Crystal record: LiAg3ZrSe4 (P-43m)

The starting structure is a calculated one from the Open Quantum Materials Database.

How was it computed?
Our DFT code relaxed the cell in r2SCAN, with our DFT code's soft PAW datasets, plane waves to 500 eV, Gaussian smearing of 0.02 eV. A copy was also relaxed with the hybrid HSE06 (VASP) and PBEsol (VASP).

Computing times, on virtual CPUs of a shared AMD EPYC server
Method | k-points | One run
r2SCAN (our DFT code) | 5×5×5 | 40 s on 1 CPU
PBEsol (VASP) | 5×5×5 | not given
TM (VASP) | 5×5×5 | not given
r2SCAN+SOC (our DFT code) | 5×5×5 | 43 s on 2 CPUs
DD-r2SCANH (our DFT code) | 3×3×3 | 57 s on 2 CPUs
HSE06 (VASP) | 3×3×3 | not given
One run is the wall time to compute the 9-atom cell from scratch, at fixed geometry with those k-points, plus any analysis of its bands, orbitals and charges, which differs between methods. One run of DD-r2SCANH (our DFT code) leaves out the run for its permittivity. Semilocal runs correct the energies, forces and stresses of HSE06 (VASP) for a coarse k-mesh, and a single run's time leaves them out.

The HSE06 k-mesh is coarse, which can put its gap about 0.05 eV off.

What does the calculation predict?
Property | Method and value
Band gap (eV) | r2SCAN gives 1.68, HSE06 gives 2.22, PBEsol gives 1.23
Formation energy (eV/atom) | r2SCAN gives −0.803, HSE06 gives −0.841, PBEsol gives −0.672
Volume per atom (Å³) | r2SCAN gives 26.38, HSE06 gives 26.84, PBEsol gives 25.19
Mean static permittivity | r2SCAN gives 9.5, PBEsol gives 9.4
Bulk modulus (GPa) | PBEsol gives 35
Harmonic-mean electron mass (m_e) | r2SCAN gives 0.304, HSE06 gives 0.326, PBEsol gives 0.249

In r2SCAN the gap is indirect; the valence edge is mainly Se p and Ag d; the conduction edge is mainly Ag s and Se s.

What is known of its stability?
At 0 K, r2SCAN finds no imaginary vibration at the zone centre, though the machine-learned potential SevenNet-l3i5+D3(BJ) finds a vibration that is very soft or unstable.

Where are the atoms?
The crystal is cubic (P-43m). Its primitive cell in extended XYZ format, in Å:
9
Lattice="6.1919 0 0 0 6.1919 0 0 0 6.1919" pbc="T T T"
Li 0 0 0
Se 1.603 1.603 1.603
Se 1.603 4.588 4.588
Se 4.588 4.588 1.603
Se 4.588 1.603 4.588
Zr 3.096 3.096 3.096
Ag 0 3.096 3.096
Ag 3.096 0 3.096
Ag 3.096 3.096 0

Li has 4 Se at 2.78 Å.